Relaxed structures: KLaTi2O6

Biaxial strain was applied to KLaTi2O6 in the (001) plane. Positive strain is tensile. Indices refer to the conventional cell of the ordered crystal (Amm2). On the cubic axes of the simpler crystal in which K and La aren't told apart, (001) is of the type {110}. The atoms and the rest of the lattice relaxed, so that the only stress is the imposed one.

KLaTi2O6 (Amm2), relaxed in RPBE (VASP):
{"group": "Amm2", "cell": {"a": 7.878, "b": 5.679, "c": 5.733}, "sites": [["K", "2a", 0, 0, 0.9952], ["La", "2b", 0.5, 0, 0.9766], ["O", "2a", 0, 0, 0.5086], ["O", "2b", 0.5, 0, 0.5355], ["O", "8f", 0.2722, 0.2462, 0.2692], ["Ti", "4c", 0.2452, 0, 0.4826]]}

KLaTi2O6 (Amm2), relaxed in PW91 (SIESTA):
{"group": "Amm2", "cell": {"a": 7.881, "b": 5.571, "c": 5.579}, "sites": [["K", "2a", 0, 0, 0.0009], ["La", "2b", 0.5, 0, 0.9956], ["O", "2a", 0, 0, 0.5073], ["O", "2b", 0.5, 0, 0.5181], ["O", "8f", 0.27, 0.2493, 0.2617], ["Ti", "4c", 0.2431, 0, 0.4946]]}

KLaTi2O6 (Amm2), -0.5% biaxial strain in the (001) plane, relaxed in PBEsol (our DFT code):
{"group": "Amm2", "cell": {"a": 7.76, "b": 5.465, "c": 5.512}, "sites": [["K", "2a", 0, 0, 0.0047], ["La", "2b", 0.5, 0, 0.0031], ["O", "2a", 0, 0, 0.5065], ["O", "2b", 0.5, 0, 0.5087], ["O", "8f", 0.2709, 0.25, 0.2571], ["Ti", "4c", 0.2438, 0, 0.5033]]}

KLaTi2O6 (Amm2), -0.5% biaxial strain in the (001) plane, relaxed in RPBE (VASP):
{"group": "Amm2", "cell": {"a": 7.839, "b": 5.651, "c": 5.749}, "sites": [["K", "2a", 0, 0, 0.9955], ["La", "2b", 0.5, 0, 0.977], ["O", "2a", 0, 0, 0.5095], ["O", "2b", 0.5, 0, 0.5352], ["O", "8f", 0.2721, 0.2465, 0.2688], ["Ti", "4c", 0.2453, 0, 0.4828]]}

KLaTi2O6 (Amm2), -0.5% biaxial strain in the (001) plane, relaxed in PW91 (SIESTA):
{"group": "Amm2", "cell": {"a": 7.839, "b": 5.543, "c": 5.599}, "sites": [["K", "2a", 0, 0, 0.0009], ["La", "2b", 0.5, 0, 0.9957], ["O", "2a", 0, 0, 0.5079], ["O", "2b", 0.5, 0, 0.5181], ["O", "8f", 0.27, 0.2493, 0.2614], ["Ti", "4c", 0.2433, 0, 0.4947]]}

KLaTi2O6 (Amm2), +0.5% biaxial strain in the (001) plane, relaxed in PBEsol (our DFT code):
{"group": "Amm2", "cell": {"a": 7.838, "b": 5.52, "c": 5.475}, "sites": [["K", "2a", 0, 0, 0.0044], ["La", "2b", 0.5, 0, 0.0026], ["O", "2a", 0, 0, 0.5062], ["O", "2b", 0.5, 0, 0.5092], ["O", "8f", 0.2711, 0.25, 0.2575], ["Ti", "4c", 0.2435, 0, 0.5026]]}

KLaTi2O6 (Amm2), +0.5% biaxial strain in the (001) plane, relaxed in RPBE (VASP):
{"group": "Amm2", "cell": {"a": 7.918, "b": 5.707, "c": 5.719}, "sites": [["K", "2a", 0, 0, 0.9949], ["La", "2b", 0.5, 0, 0.976], ["O", "2a", 0, 0, 0.5078], ["O", "2b", 0.5, 0, 0.5359], ["O", "8f", 0.2723, 0.2458, 0.2696], ["Ti", "4c", 0.245, 0, 0.4823]]}

KLaTi2O6 (Amm2), +0.5% biaxial strain in the (001) plane, relaxed in PW91 (SIESTA):
{"group": "Amm2", "cell": {"a": 7.917, "b": 5.599, "c": 5.559}, "sites": [["K", "2a", 0, 0, 0.0011], ["La", "2b", 0.5, 0, 0.9958], ["O", "2a", 0, 0, 0.5068], ["O", "2b", 0.5, 0, 0.5176], ["O", "8f", 0.2701, 0.2493, 0.2617], ["Ti", "4c", 0.2429, 0, 0.495]]}

KLaTi2O6 (Amm2), +1% biaxial strain in the (001) plane, relaxed in PBEsol (our DFT code):
{"group": "Amm2", "cell": {"a": 7.877, "b": 5.547, "c": 5.457}, "sites": [["K", "2a", 0, 0, 0.0037], ["La", "2b", 0.5, 0, 0.0013], ["O", "2a", 0, 0, 0.5062], ["O", "2b", 0.5, 0, 0.5106], ["O", "8f", 0.2712, 0.2499, 0.2585], ["Ti", "4c", 0.2433, 0, 0.5011]]}

KLaTi2O6 (Amm2), +1% biaxial strain in the (001) plane, relaxed in RPBE (VASP):
{"group": "Amm2", "cell": {"a": 7.957, "b": 5.736, "c": 5.707}, "sites": [["K", "2a", 0, 0, 0.9945], ["La", "2b", 0.5, 0, 0.9754], ["O", "2a", 0, 0, 0.507], ["O", "2b", 0.5, 0, 0.5364], ["O", "8f", 0.2724, 0.2455, 0.2701], ["Ti", "4c", 0.2448, 0, 0.482]]}

KLaTi2O6 (Amm2), +1% biaxial strain in the (001) plane, relaxed in r2SCAN (our DFT code):
{"group": "Amm2", "cell": {"a": 7.908, "b": 5.576, "c": 5.493}, "sites": [["K", "2a", 0, 0, 0.0019], ["La", "2b", 0.5, 0, 0.9981], ["O", "2a", 0, 0, 0.5064], ["O", "2b", 0.5, 0, 0.5145], ["O", "8f", 0.2698, 0.2492, 0.2607], ["Ti", "4c", 0.2424, 0, 0.497]]}

KLaTi2O6 (Amm2), +1% biaxial strain in the (001) plane, relaxed in PW91 (SIESTA):
{"group": "Amm2", "cell": {"a": 7.957, "b": 5.627, "c": 5.551}, "sites": [["K", "2a", 0, 0, 0.9997], ["La", "2b", 0.5, 0, 0.9941], ["O", "2a", 0, 0, 0.5062], ["O", "2b", 0.5, 0, 0.5194], ["O", "8f", 0.2703, 0.249, 0.2632], ["Ti", "4c", 0.2428, 0, 0.4927]]}

KLaTi2O6 (Amm2), +1% biaxial strain in the (001) plane, other dimensions held, relaxed in PBEsol (our DFT code):
{"group": "Amm2", "cell": {"a": 7.877, "b": 5.547, "c": 5.493}, "sites": [["K", "2a", 0, 0, 0.0014], ["La", "2b", 0.5, 0, 0.9958], ["O", "2a", 0, 0, 0.5067], ["O", "2b", 0.5, 0, 0.5163], ["O", "8f", 0.2713, 0.2497, 0.2612], ["Ti", "4c", 0.2436, 0, 0.4965]]}

KLaTi2O6 (Amm2), +1% biaxial strain in the (001) plane, other dimensions held, relaxed in RPBE (VASP):
{"group": "Amm2", "cell": {"a": 7.957, "b": 5.736, "c": 5.734}, "sites": [["K", "2a", 0, 0, 0.9939], ["La", "2b", 0.5, 0, 0.9735], ["O", "2a", 0, 0, 0.507], ["O", "2b", 0.5, 0, 0.5376], ["O", "8f", 0.2725, 0.2453, 0.2709], ["Ti", "4c", 0.2449, 0, 0.4811]]}

KLaTi2O6 (Amm2), +1% biaxial strain in the (001) plane, other dimensions held, relaxed in PW91 (SIESTA):
{"group": "Amm2", "cell": {"a": 7.957, "b": 5.627, "c": 5.579}, "sites": [["K", "2a", 0, 0, 0.9989], ["La", "2b", 0.5, 0, 0.992], ["O", "2a", 0, 0, 0.5063], ["O", "2b", 0.5, 0, 0.5214], ["O", "8f", 0.2704, 0.2488, 0.2641], ["Ti", "4c", 0.243, 0, 0.4913]]}
